Relaxed structures: CaLa3Pt8

In CaLa3Pt8, one La atom in 9 (next to 1 Ca, 3 La and 12 Pt) was replaced by K or Nd. All runs used one cell of 36 atoms, in which the atoms and the lattice relaxed.

CaLa3Pt8 (Cm), relaxed in r2SCAN:
{"group": "Cm", "cell": {"a": 9.53, "b": 5.502, "c": 9.535, "beta": 109.49}, "sites": [["Ca", "2a", 0.4996, 0.5, 0.9996], ["La", "2a", 0.0029, 0.5, 0.5077], ["La", "2a", 0.1235, 0, 0.3701], ["La", "2a", 0.1287, 0.5, 0.887], ["Pt", "2a", 0.0629, 0.5, 0.1901], ["Pt", "2a", 0.0639, 0, 0.6927], ["Pt", "2a", 0.314, 0, 0.9424], ["Pt", "2a", 0.314, 0.5, 0.4413], ["Pt", "4b", 0.3137, 0.2491, 0.1903], ["Pt", "4b", 0.3143, 0.2502, 0.6924]]}

CaLa3Pt8 (Cm), relaxed in PBEsol:
{"group": "Cm", "cell": {"a": 9.447, "b": 5.455, "c": 9.45, "beta": 109.5}, "sites": [["Ca", "2a", 0.5, 0.5, 0.0006], ["La", "2a", 0.0025, 0.5, 0.5067], ["La", "2a", 0.124, 0, 0.3716], ["La", "2a", 0.1283, 0.5, 0.8857], ["Pt", "2a", 0.0631, 0.5, 0.1904], ["Pt", "2a", 0.0638, 0, 0.6924], ["Pt", "2a", 0.314, 0, 0.9423], ["Pt", "2a", 0.314, 0.5, 0.4413], ["Pt", "4b", 0.3137, 0.2493, 0.1905], ["Pt", "4b", 0.3141, 0.2502, 0.6921]]}

CaLa3Pt8 (Cm), relaxed in r2SCAN+SOC:
{"group": "Cm", "cell": {"a": 9.519, "b": 5.496, "c": 9.525, "beta": 109.48}, "sites": [["Ca", "2a", 0.0002, 0, 0], ["La", "2a", 0.3714, 0, 0.1135], ["La", "2a", 0.3763, 0.5, 0.6294], ["La", "2a", 0.4973, 0, 0.4927], ["Pt", "2a", 0.186, 0, 0.5587], ["Pt", "2a", 0.186, 0.5, 0.0575], ["Pt", "2a", 0.436, 0.5, 0.3073], ["Pt", "2a", 0.4371, 0, 0.8099], ["Pt", "4b", 0.1857, 0.2498, 0.3075], ["Pt", "4b", 0.1864, 0.2508, 0.8099]]}

CaLa3Pt8 (Cm), relaxed in HSE06:
{"group": "Cm", "cell": {"a": 9.514, "b": 5.495, "c": 9.518, "beta": 109.5}, "sites": [["Ca", "2a", 0.0006, 0, 0.0009], ["La", "2a", 0.3712, 0, 0.1121], ["La", "2a", 0.3766, 0.5, 0.6306], ["La", "2a", 0.4969, 0, 0.4918], ["Pt", "2a", 0.186, 0.5, 0.0576], ["Pt", "2a", 0.186, 0, 0.5587], ["Pt", "2a", 0.4363, 0.5, 0.308], ["Pt", "2a", 0.4369, 0, 0.8093], ["Pt", "4b", 0.186, 0.251, 0.8091], ["Pt", "4b", 0.1861, 0.2499, 0.3083]]}

CaLa3Pt8 (Cm), relaxed in HSE12s:
{"group": "Cm", "cell": {"a": 9.512, "b": 5.493, "c": 9.513, "beta": 109.5}, "sites": [["Ca", "2a", 0.4993, 0.5, 0.9989], ["La", "2a", 0.0031, 0.5, 0.5083], ["La", "2a", 0.1233, 0, 0.3693], ["La", "2a", 0.1289, 0.5, 0.888], ["Pt", "2a", 0.063, 0.5, 0.1906], ["Pt", "2a", 0.0638, 0, 0.692], ["Pt", "2a", 0.3139, 0.5, 0.4413], ["Pt", "2a", 0.3141, 0, 0.9424], ["Pt", "4b", 0.3139, 0.2501, 0.6917], ["Pt", "4b", 0.3141, 0.2489, 0.1909]]}

K substituting for La (next to 1 Ca, 3 La and 12 Pt) in CaLa3Pt8 (Cm), 1 in 9, relaxed in r2SCAN:
36
Lattice="8.2524 -4.7645 -0.0021 -8.2533 -4.766 0.0011 2.7525 -1.5892 -8.9784" pbc="T T T"
Pt 0.004 -9.525 -8.457
Pt -2.745 -4.769 -8.47
Pt 2.748 -4.772 -8.457
La -2.729 -7.948 -7.93
La 2.72 -7.924 -7.928
La 0.016 -3.194 -7.93
Pt 5.502 -7.924 -6.266
Pt -4.142 -5.569 -6.263
Pt -1.349 -5.575 -6.274
Pt 0.022 -7.941 -6.216
Pt 1.386 -5.579 -6.216
Pt 9.616 -5.578 -6.216
Pt 4.137 -5.539 -6.215
Pt 6.869 -5.54 -6.216
Pt 2.73 -3.18 -6.215
La 2.889 -8.022 -4.485
La -2.753 -7.781 -4.487
La -0.141 -3.256 -4.487
Pt 0.06 -6.388 -3.957
Pt 5.502 -6.279 -3.958
Pt 2.687 -1.626 -3.957
La -0.001 -9.529 -3.371
La 2.749 -4.766 -3.371
K -2.75 -4.766 -3.343
Pt -1.341 -7.186 -1.688
Pt 1.386 -7.154 -1.696
Pt 4.111 -7.096 -1.691
Pt -5.554 -4.779 -1.689
Pt 0.051 -4.777 -1.688
Pt 5.503 -4.749 -1.698
Pt 1.362 -2.391 -1.697
Pt 4.091 -2.42 -1.688
Pt -1.361 -2.333 -1.687
Ca -2.754 -4.764 -0.201
Ca 0.004 -9.53 -0.016
Ca 2.752 -4.769 -0.016

K substituting for La (next to 1 Ca, 3 La and 12 Pt) in CaLa3Pt8 (Cm), 1 in 9, relaxed in PBEsol:
36
Lattice="8.181 -4.7233 -0.0016 -8.1822 -4.7254 0.0008 2.7283 -1.5752 -8.9029" pbc="T T T"
Pt 0.002 -9.443 -8.386
Pt -2.723 -4.727 -8.397
Pt 2.724 -4.73 -8.386
La -2.71 -7.877 -7.858
La 2.703 -7.86 -7.857
La 0.011 -3.164 -7.858
Pt 0.019 -7.873 -6.163
Pt 5.454 -7.857 -6.205
Pt -4.106 -5.521 -6.204
Pt -1.341 -5.525 -6.214
Pt 1.372 -5.529 -6.163
Pt 4.099 -5.493 -6.16
Pt 6.81 -5.493 -6.161
Pt 9.533 -5.528 -6.161
Pt 2.707 -3.152 -6.161
La 2.847 -7.943 -4.451
La -2.729 -7.733 -4.452
La -0.123 -3.219 -4.452
Pt 0.053 -6.33 -3.924
Pt 5.455 -6.232 -3.924
Pt 2.67 -1.609 -3.924
La -0.001 -9.447 -3.346
K -2.727 -4.725 -3.322
La 2.725 -4.725 -3.346
Pt -1.331 -7.123 -1.677
Pt 1.374 -7.093 -1.687
Pt 4.076 -7.039 -1.68
Pt -5.502 -4.737 -1.678
Pt 0.047 -4.735 -1.677
Pt 5.455 -4.709 -1.687
Pt 1.351 -2.37 -1.686
Pt 4.058 -2.397 -1.678
Pt -1.35 -2.317 -1.677
Ca -2.729 -4.724 -0.185
Ca 2.728 -4.726 -0.018
Ca 8.183 -4.724 -0.019

K substituting for La (next to 1 Ca, 3 La and 12 Pt) in CaLa3Pt8 (Cm), 1 in 9, relaxed in r2SCAN+SOC:
36
Lattice="8.2419 -4.7585 -0.0013 -8.2428 -4.7601 0.0007 2.7484 -1.5868 -8.9705" pbc="T T T"
Pt 0.003 -9.514 -8.45
Pt -2.743 -4.762 -8.463
Pt 2.745 -4.765 -8.45
La -2.727 -7.938 -7.92
La 2.716 -7.914 -7.918
La 0.015 -3.188 -7.92
Pt 5.494 -7.913 -6.261
Pt -4.138 -5.562 -6.26
Pt -1.348 -5.568 -6.271
Pt 0.02 -7.93 -6.212
Pt 1.382 -5.571 -6.212
Pt 9.605 -5.57 -6.21
Pt 4.131 -5.534 -6.21
Pt 6.86 -5.534 -6.211
Pt 2.727 -3.175 -6.21
La 2.882 -8.01 -4.481
La -2.75 -7.775 -4.483
La -0.137 -3.25 -4.483
Pt 0.059 -6.38 -3.954
Pt 5.495 -6.272 -3.954
Pt 2.684 -1.624 -3.953
La -0.001 -9.517 -3.369
La 2.745 -4.76 -3.369
K -2.747 -4.76 -3.343
Pt -1.339 -7.177 -1.685
Pt 1.384 -7.145 -1.694
Pt 4.106 -7.088 -1.687
Pt -5.547 -4.773 -1.686
Pt 0.051 -4.771 -1.685
Pt 5.495 -4.743 -1.696
Pt 1.36 -2.388 -1.696
Pt 4.086 -2.417 -1.686
Pt -1.359 -2.331 -1.685
Ca -2.751 -4.758 -0.198
Ca 0.003 -9.518 -0.016
Ca 2.748 -4.763 -0.016

K substituting for La (next to 1 Ca, 3 La and 12 Pt) in CaLa3Pt8 (Cm), 1 in 9, relaxed in HSE06:
36
Lattice="8.2417 -4.7584 -0.003 -8.2423 -4.7595 0.0015 2.7497 -1.5875 -8.965" pbc="T T T"
Pt -2.741 -4.763 -8.456
Pt 0.005 -9.513 -8.445
Pt 2.745 -4.766 -8.445
La -2.723 -7.937 -7.923
La 2.714 -7.912 -7.92
La 0.017 -3.191 -7.923
Pt 5.495 -7.913 -6.254
Pt -4.136 -5.562 -6.251
Pt -1.347 -5.568 -6.262
Pt 0.024 -7.932 -6.201
Pt 1.386 -5.573 -6.201
Pt 9.602 -5.571 -6.203
Pt 4.131 -5.531 -6.201
Pt 6.861 -5.531 -6.204
Pt 2.726 -3.177 -6.203
La 2.889 -8.014 -4.477
La -2.749 -7.767 -4.481
La -0.143 -3.254 -4.481
Pt 0.063 -6.382 -3.951
Pt 5.496 -6.267 -3.953
Pt 2.681 -1.626 -3.951
La -0.001 -9.517 -3.363
La 2.746 -4.759 -3.363
K -2.746 -4.76 -3.331
Pt -1.337 -7.18 -1.689
Pt 1.385 -7.145 -1.699
Pt 4.104 -7.084 -1.693
Pt -5.55 -4.772 -1.69
Pt 0.054 -4.771 -1.689
Pt 5.496 -4.742 -1.702
Pt 1.36 -2.389 -1.7
Pt 4.085 -2.42 -1.69
Pt -1.356 -2.328 -1.689
Ca -2.751 -4.757 -0.203
Ca 0.004 -9.516 -0.014
Ca 2.748 -4.763 -0.014

K substituting for La (next to 1 Ca, 3 La and 12 Pt) in CaLa3Pt8 (Cm), 1 in 9, relaxed in HSE12s:
36
Lattice="8.2375 -4.7559 -0.0021 -8.2378 -4.7565 0.001 2.7475 -1.5863 -8.9603" pbc="T T T"
Pt -2.739 -4.76 -8.453
Pt 0.004 -9.507 -8.44
Pt 2.743 -4.763 -8.44
La -2.723 -7.932 -7.919
La 2.712 -7.907 -7.916
La 0.015 -3.188 -7.919
Pt -1.346 -5.564 -6.259
Pt 0.024 -7.928 -6.197
Pt 5.492 -7.909 -6.25
Pt -4.134 -5.559 -6.248
Pt 1.386 -5.57 -6.197
Pt 9.597 -5.569 -6.199
Pt 4.129 -5.527 -6.198
Pt 6.858 -5.528 -6.2
Pt 2.724 -3.175 -6.199
La 2.891 -8.011 -4.475
La -2.747 -7.761 -4.478
La -0.144 -3.254 -4.478
Pt 5.494 -6.265 -3.95
Pt 0.062 -6.378 -3.948
Pt 2.68 -1.626 -3.949
La -0.001 -9.511 -3.36
La 2.744 -4.757 -3.36
K -2.744 -4.757 -3.329
Pt -1.338 -7.174 -1.687
Pt 1.385 -7.142 -1.698
Pt 4.102 -7.082 -1.693
Pt -5.546 -4.768 -1.691
Pt 0.052 -4.767 -1.687
Pt 5.493 -4.738 -1.699
Pt 1.358 -2.388 -1.698
Pt 4.083 -2.417 -1.688
Pt -1.357 -2.328 -1.687
Ca -2.751 -4.754 -0.206
Ca 0.004 -9.51 -0.014
Ca 2.746 -4.761 -0.014
